Relaxed structures: V2MoS6

Sheets with different numbers of layers were taken from layered V2MoS6, stacked as in the bulk. Each sheet stands free in vacuum, and its atoms and in-plane lattice relaxed.

V2MoS6 (C2/m), relaxed in rVV10:
{"group": "C2/m", "cell": {"a": 15.107, "b": 3.226, "c": 7.158, "beta": 109.95}, "sites": [["Mo", "2a", 0, 0, 0], ["S", "4i", 0.0062, 0.5, 0.7461], ["S", "4i", 0.1718, 0, 0.5595], ["S", "4i", 0.1726, 0, 0.0843], ["V", "4i", 0.151, 0.5, 0.2998]]}

A sheet of V2MoS6 (C2/m), 1 layer, relaxed in r2SCAN+D3(BJ):
9
Lattice="8.4643 -0.0063 0 -0.5974 3.1298 0 0 0 16.2039" pbc="T T F"
S 0.609 1.738 6.528
S 6.026 2.772 6.535
S 3.609 0.689 6.822
Mo 0 0 8.102
V 5.696 1.087 8.075
V 2.17 2.036 8.128
S 4.258 2.435 9.382
S 1.841 0.351 9.668
S 7.258 1.385 9.675

A sheet of V2MoS6 (C2/m), 1 layer, relaxed in rVV10:
9
Lattice="8.5644 -0.0025 0 -0.603 3.1594 0 0 0 16.2039" pbc="T T F"
S 0.618 1.755 6.501
S 6.098 2.801 6.512
S 3.651 0.697 6.793
Mo 0 0 8.102
V 5.759 1.099 8.079
V 2.202 2.058 8.125
S 4.31 2.46 9.411
S 1.863 0.356 9.692
S 7.344 1.402 9.703

A sheet of V2MoS6 (C2/m), 2 layers, relaxed in r2SCAN+D3(BJ):
18
Lattice="8.4643 -0.005 0 -0.5969 3.1274 0 0 0 22.2186" pbc="T T F"
S 0.548 1.725 6.545
S 5.962 2.759 6.55
S 3.551 0.678 6.841
V 5.635 1.076 8.097
V 2.105 2.022 8.149
Mo 7.802 3.11 8.12
S 4.195 2.421 9.4
S 1.773 0.338 9.675
S 7.199 1.374 9.69
S 5.382 1.027 12.528
S 2.344 2.068 12.544
S 7.789 3.107 12.818
V 2.012 0.384 14.069
V 6.946 1.326 14.121
Mo 4.182 2.419 14.098
S 0.566 1.729 15.378
S 3.569 0.681 15.673
S 6.022 2.77 15.668

A sheet of V2MoS6 (C2/m), 2 layers, relaxed in rVV10:
18
Lattice="8.5789 -0.0019 0 -0.6039 3.1636 0 0 0 22.2186" pbc="T T F"
S 0.556 1.746 6.492
S 6.048 2.794 6.499
S 3.603 0.688 6.794
V 5.722 1.092 8.071
V 2.134 2.047 8.12
Mo 7.912 3.15 8.095
S 4.258 2.452 9.392
S 1.802 0.344 9.672
S 7.303 1.394 9.693
S 5.45 1.04 12.526
S 2.372 2.092 12.546
S 7.891 3.146 12.826
V 2.04 0.389 14.099
V 7.031 1.342 14.148
Mo 4.236 2.448 14.124
S 0.571 1.748 15.424
S 3.618 0.691 15.726
S 6.101 2.804 15.72
